Relaxed structures: Y2AsSb

Films of Y2AsSb with (11-20) faces were cut to different thicknesses. Each has the bulk's composition, and bare surfaces. Indices refer to the conventional cell of the ordered crystal (P63/mmc). The in-plane lattice was held at the bulk's, and all atoms relaxed.

The (11-20) surface of Y2AsSb (P63/mmc), 4.2 Å film, relaxed in r2SCAN:
16
Lattice="14.1995 0 0 0 7.3302 0 0 0 15.0829" pbc="T T F"
Sb 10.65 0.669 6.127
Sb 3.55 6.661 6.127
As 0 3.665 6.491
As 7.1 3.665 6.491
Y 1.714 1.526 7.046
Y 5.386 1.526 7.046
Y 8.813 5.805 7.046
Y 12.486 5.805 7.046
Y 8.813 2.139 8.037
Y 12.486 2.139 8.037
Y 1.714 5.191 8.037
Y 5.386 5.191 8.037
As 0 0 8.592
As 7.1 0 8.592
Sb 3.55 2.996 8.956
Sb 10.65 4.335 8.956

The (11-20) surface of Y2AsSb (P63/mmc), 4.2 Å film, relaxed in PBEsol:
16
Lattice="14.0659 0 0 0 7.2176 0 0 0 15.0829" pbc="T T F"
Sb 10.549 0.76 6.188
Sb 3.516 6.458 6.188
As 0 3.609 6.504
As 7.033 3.609 6.504
Y 1.684 1.451 6.973
Y 5.349 1.451 6.973
Y 8.716 5.766 6.973
Y 12.382 5.766 6.973
Y 8.716 2.157 8.11
Y 12.382 2.157 8.11
Y 1.684 5.06 8.11
Y 5.349 5.06 8.11
As 0 0 8.579
As 7.033 0 8.579
Sb 3.516 2.849 8.894
Sb 10.549 4.368 8.894

The (11-20) surface of Y2AsSb (P63/mmc), 6.2 Å film, relaxed in r2SCAN:
24
Lattice="14.1995 0 0 0 7.3302 0 0 0 17.1657" pbc="T T F"
Sb 10.65 0.819 6.278
Sb 3.55 6.512 6.278
Y 1.57 1.39 6.646
Y 5.53 1.39 6.646
As 0 3.665 6.564
As 7.1 3.665 6.564
Y 8.67 5.94 6.646
Y 12.63 5.94 6.646
As 0 0 8.583
As 7.1 0 8.583
Y 8.76 2.346 8.583
Y 12.539 2.346 8.583
Sb 3.55 2.607 8.583
Sb 10.65 4.723 8.583
Y 1.66 4.984 8.583
Y 5.439 4.984 8.583
Y 1.57 1.39 10.52
Y 5.53 1.39 10.52
Y 8.67 5.94 10.52
Y 12.63 5.94 10.52
As 0 3.665 10.602
As 7.1 3.665 10.602
Sb 10.65 0.819 10.888
Sb 3.55 6.512 10.888

The (11-20) surface of Y2AsSb (P63/mmc), 6.2 Å film, relaxed in PBEsol:
24
Lattice="14.0659 0 0 0 7.2176 0 0 0 17.1657" pbc="T T F"
Sb 10.549 0.856 6.374
Sb 3.516 6.362 6.374
As 0 3.609 6.561
As 7.033 3.609 6.561
Y 1.541 1.344 6.656
Y 5.492 1.344 6.656
Y 8.574 5.874 6.656
Y 12.525 5.874 6.656
As 0 0 8.583
As 7.033 0 8.583
Y 8.67 2.338 8.583
Y 12.429 2.338 8.583
Sb 3.516 2.516 8.583
Sb 10.549 4.701 8.583
Y 1.637 4.88 8.583
Y 5.396 4.88 8.583
Y 1.541 1.344 10.51
Y 5.492 1.344 10.51
Y 8.574 5.874 10.51
Y 12.525 5.874 10.51
As 0 3.609 10.605
As 7.033 3.609 10.605
Sb 10.549 0.856 10.792
Sb 3.516 6.362 10.792

The (11-20) surface of Y2AsSb (P63/mmc), 8.3 Å film, relaxed in r2SCAN:
32
Lattice="14.1995 0 0 0 7.3302 0 0 0 19.2486" pbc="T T F"
Sb 10.65 0.889 6.287
Sb 3.55 6.441 6.287
As 0 3.665 6.507
As 7.1 3.665 6.507
Y 1.595 1.35 6.741
Y 5.505 1.35 6.741
Y 8.695 5.98 6.741
Y 12.604 5.98 6.741
Y 8.76 2.348 8.387
Y 12.54 2.348 8.387
Y 1.66 4.982 8.387
Y 5.44 4.982 8.387
As 0 0 8.63
As 7.1 0 8.63
Sb 3.55 2.586 8.615
Sb 10.65 4.744 8.615
Sb 10.65 1.079 10.633
As 0 3.665 10.618
As 7.1 3.665 10.618
Sb 3.55 6.252 10.633
Y 1.66 1.317 10.862
Y 5.44 1.317 10.862
Y 8.76 6.013 10.862
Y 12.54 6.013 10.862
Y 8.695 2.315 12.507
Y 12.604 2.315 12.507
Y 1.595 5.016 12.507
Y 5.505 5.016 12.507
As 0 0 12.741
As 7.1 0 12.741
Sb 3.55 2.776 12.962
Sb 10.65 4.554 12.962

The (11-20) surface of Y2AsSb (P63/mmc), 8.3 Å film, relaxed in PBEsol:
32
Lattice="14.0659 0 0 0 7.2176 0 0 0 19.2486" pbc="T T F"
Sb 10.549 0.91 6.394
Sb 3.516 6.308 6.394
As 0 3.609 6.52
As 7.033 3.609 6.52
Y 1.568 1.314 6.761
Y 5.465 1.314 6.761
Y 8.601 5.903 6.761
Y 12.498 5.903 6.761
Y 8.661 2.338 8.43
Y 12.438 2.338 8.43
Y 1.628 4.88 8.43
Y 5.405 4.88 8.43
Sb 3.516 2.514 8.631
Sb 10.549 4.703 8.631
As 0 0 8.655
As 7.033 0 8.655
Sb 10.549 1.094 10.617
As 0 3.609 10.593
As 7.033 3.609 10.593
Sb 3.516 6.123 10.617
Y 1.628 1.271 10.818
Y 5.405 1.271 10.818
Y 8.661 5.947 10.818
Y 12.438 5.947 10.818
Y 8.601 2.294 12.488
Y 12.498 2.294 12.488
Y 1.568 4.923 12.488
Y 5.465 4.923 12.488
As 0 0 12.729
As 7.033 0 12.729
Sb 3.516 2.699 12.855
Sb 10.549 4.518 12.855

The (11-20) surface of Y2AsSb (P63/mmc), 10.4 Å film, relaxed in r2SCAN:
40
Lattice="14.1995 0 0 0 7.3302 0 0 0 21.3314" pbc="T T F"
Sb 10.65 0.878 6.279
Sb 3.55 6.452 6.279
As 0 3.665 6.497
As 7.1 3.665 6.497
Y 1.588 1.364 6.653
Y 5.512 1.364 6.653
Y 8.688 5.966 6.653
Y 12.611 5.966 6.653
Y 8.752 2.381 8.467
Y 12.547 2.381 8.467
Y 1.653 4.949 8.467
Y 5.447 4.949 8.467
As 0 0 8.561
As 7.1 0 8.561
Sb 3.55 2.547 8.572
Sb 10.65 4.783 8.572
Sb 10.65 1.15 10.666
Y 1.598 1.265 10.666
Y 5.501 1.265 10.666
As 0 3.665 10.666
As 7.1 3.665 10.666
Y 8.698 6.065 10.666
Y 12.601 6.065 10.666
Sb 3.55 6.18 10.666
As 0 0 12.77
As 7.1 0 12.77
Sb 3.55 2.547 12.76
Sb 10.65 4.783 12.76
Y 8.752 2.381 12.865
Y 12.547 2.381 12.865
Y 1.653 4.949 12.865
Y 5.447 4.949 12.865
Y 1.588 1.364 14.678
Y 5.512 1.364 14.678
Y 8.688 5.966 14.678
Y 12.611 5.966 14.678
As 0 3.665 14.835
As 7.1 3.665 14.835
Sb 10.65 0.878 15.052
Sb 3.55 6.452 15.052

The (11-20) surface of Y2AsSb (P63/mmc), 10.4 Å film, relaxed in PBEsol:
40
Lattice="14.0659 0 0 0 7.2176 0 0 0 21.3314" pbc="T T F"
Sb 10.549 0.898 6.417
Sb 3.516 6.319 6.417
As 0 3.609 6.525
As 7.033 3.609 6.525
Y 1.564 1.331 6.696
Y 5.469 1.331 6.696
Y 8.597 5.887 6.696
Y 12.502 5.887 6.696
Y 8.654 2.367 8.518
Y 12.445 2.367 8.518
Y 1.621 4.85 8.518
Y 5.412 4.85 8.518
As 0 0 8.59
As 7.033 0 8.59
Sb 3.516 2.484 8.606
Sb 10.549 4.733 8.606
Y 1.576 1.227 10.666
Y 5.457 1.227 10.666
Sb 10.549 1.16 10.666
As 0 3.609 10.666
As 7.033 3.609 10.666
Y 8.609 5.99 10.666
Y 12.49 5.99 10.666
Sb 3.516 6.058 10.666
As 0 0 12.741
As 7.033 0 12.741
Sb 3.516 2.484 12.725
Sb 10.549 4.733 12.725
Y 8.654 2.367 12.813
Y 12.445 2.367 12.813
Y 1.621 4.85 12.813
Y 5.412 4.85 12.813
Y 1.564 1.331 14.635
Y 5.469 1.331 14.635
Y 8.597 5.887 14.635
Y 12.502 5.887 14.635
As 0 3.609 14.807
As 7.033 3.609 14.807
Sb 10.549 0.898 14.915
Sb 3.516 6.319 14.915
